Relaxed structures: CaLaAuSSe2

Hydrostatic pressure was applied to CaLaAuSSe2. The atoms and the lattice relaxed at each pressure.

CaLaAuSSe2 (Cmcm), relaxed in r2SCAN (VASP):
{"group": "Cmcm", "cell": {"a": 4.129, "b": 13.404, "c": 10.825}, "sites": [["Au", "4c", 0, 0.4778, 0.25], ["Ca", "4c", 0, 0.2532, 0.75], ["La", "4a", 0, 0, 0], ["S", "4c", 0, 0.0933, 0.25], ["Se", "8f", 0, 0.3467, 0.0724]]}

CaLaAuSSe2 (Cmcm), at 2 GPa, relaxed in r2SCAN (VASP):
{"group": "Cmcm", "cell": {"a": 4.089, "b": 13.24, "c": 10.692}, "sites": [["Au", "4c", 0, 0.4763, 0.25], ["Ca", "4c", 0, 0.2535, 0.75], ["La", "4a", 0, 0, 0], ["S", "4c", 0, 0.0936, 0.25], ["Se", "8f", 0, 0.3444, 0.0709]]}

CaLaAuSSe2 (Cmcm), at 2 GPa, relaxed in PBEsol (VASP):
{"group": "Cmcm", "cell": {"a": 4.042, "b": 12.999, "c": 10.545}, "sites": [["Au", "4c", 0, 0.4757, 0.25], ["Ca", "4c", 0, 0.2545, 0.75], ["La", "4a", 0, 0, 0], ["S", "4c", 0, 0.0925, 0.25], ["Se", "8f", 0, 0.3417, 0.0699]]}

CaLaAuSSe2 (Cmcm), at 4 GPa, relaxed in r2SCAN (VASP):
{"group": "Cmcm", "cell": {"a": 4.054, "b": 13.103, "c": 10.58}, "sites": [["Au", "4c", 0, 0.4754, 0.25], ["Ca", "4c", 0, 0.2535, 0.75], ["La", "4a", 0, 0, 0], ["S", "4c", 0, 0.094, 0.25], ["Se", "8f", 0, 0.3427, 0.0697]]}

CaLaAuSSe2 (Cmcm), at 4 GPa, relaxed in PBEsol (VASP):
{"group": "Cmcm", "cell": {"a": 4.009, "b": 12.869, "c": 10.441}, "sites": [["Au", "4c", 0, 0.4749, 0.25], ["Ca", "4c", 0, 0.2544, 0.75], ["La", "4a", 0, 0, 0], ["S", "4c", 0, 0.0932, 0.25], ["Se", "8f", 0, 0.34, 0.0687]]}

CaLaAuSSe2 (Cmcm), at 6 GPa, relaxed in r2SCAN (VASP):
{"group": "Cmcm", "cell": {"a": 4.023, "b": 12.986, "c": 10.482}, "sites": [["Au", "4c", 0, 0.4747, 0.25], ["Ca", "4c", 0, 0.2535, 0.75], ["La", "4a", 0, 0, 0], ["S", "4c", 0, 0.0945, 0.25], ["Se", "8f", 0, 0.3412, 0.0687]]}

CaLaAuSSe2 (Cmcm), at 6 GPa, relaxed in PBEsol (VASP):
{"group": "Cmcm", "cell": {"a": 3.978, "b": 12.758, "c": 10.349}, "sites": [["Au", "4c", 0, 0.4743, 0.25], ["Ca", "4c", 0, 0.2542, 0.75], ["La", "4a", 0, 0, 0], ["S", "4c", 0, 0.0939, 0.25], ["Se", "8f", 0, 0.3387, 0.0678]]}

CaLaAuSSe2 (Cmcm), at 8 GPa, relaxed in r2SCAN (VASP):
{"group": "Cmcm", "cell": {"a": 3.995, "b": 12.883, "c": 10.395}, "sites": [["Au", "4c", 0, 0.4743, 0.25], ["Ca", "4c", 0, 0.2534, 0.75], ["La", "4a", 0, 0, 0], ["S", "4c", 0, 0.095, 0.25], ["Se", "8f", 0, 0.34, 0.0679]]}

CaLaAuSSe2 (Cmcm), at 8 GPa, relaxed in PBEsol (VASP):
{"group": "Cmcm", "cell": {"a": 3.951, "b": 12.662, "c": 10.266}, "sites": [["Au", "4c", 0, 0.4739, 0.25], ["Ca", "4c", 0, 0.254, 0.75], ["La", "4a", 0, 0, 0], ["S", "4c", 0, 0.0947, 0.25], ["Se", "8f", 0, 0.3375, 0.067]]}
